Relaxed structures: Zn2WMoN4

In Zn2WMoN4, every Zn atom was replaced by Cd or Hg. Each began in the structure of Zn2WMoN4, and the atoms and the lattice relaxed within its symmetry.

Cd2WMoN4 (P-6m2), relaxed in PBEsol (Quantum ESPRESSO):
{"group": "P-6m2", "cell": {"a": 2.947, "c": 11.944}, "sites": [["Cd", "2g", 0, 0, 0.2513], ["Mo", "1f", "2/3", "1/3", 0.5], ["N", "2h", "1/3", "2/3", 0.3968], ["N", "2i", "2/3", "1/3", 0.1039], ["W", "1c", "1/3", "2/3", 0]]}

Hg2WMoN4 (P-6m2), unstable to distortion according to a learned potential, relaxed in PBEsol (Quantum ESPRESSO):
{"group": "P-6m2", "cell": {"a": 2.936, "c": 13.485}, "sites": [["Hg", "2g", 0, 0, 0.251], ["Mo", "1f", "2/3", "1/3", 0.5], ["N", "2h", "1/3", "2/3", 0.4138], ["N", "2i", "2/3", "1/3", 0.0874], ["W", "1c", "1/3", "2/3", 0]]}
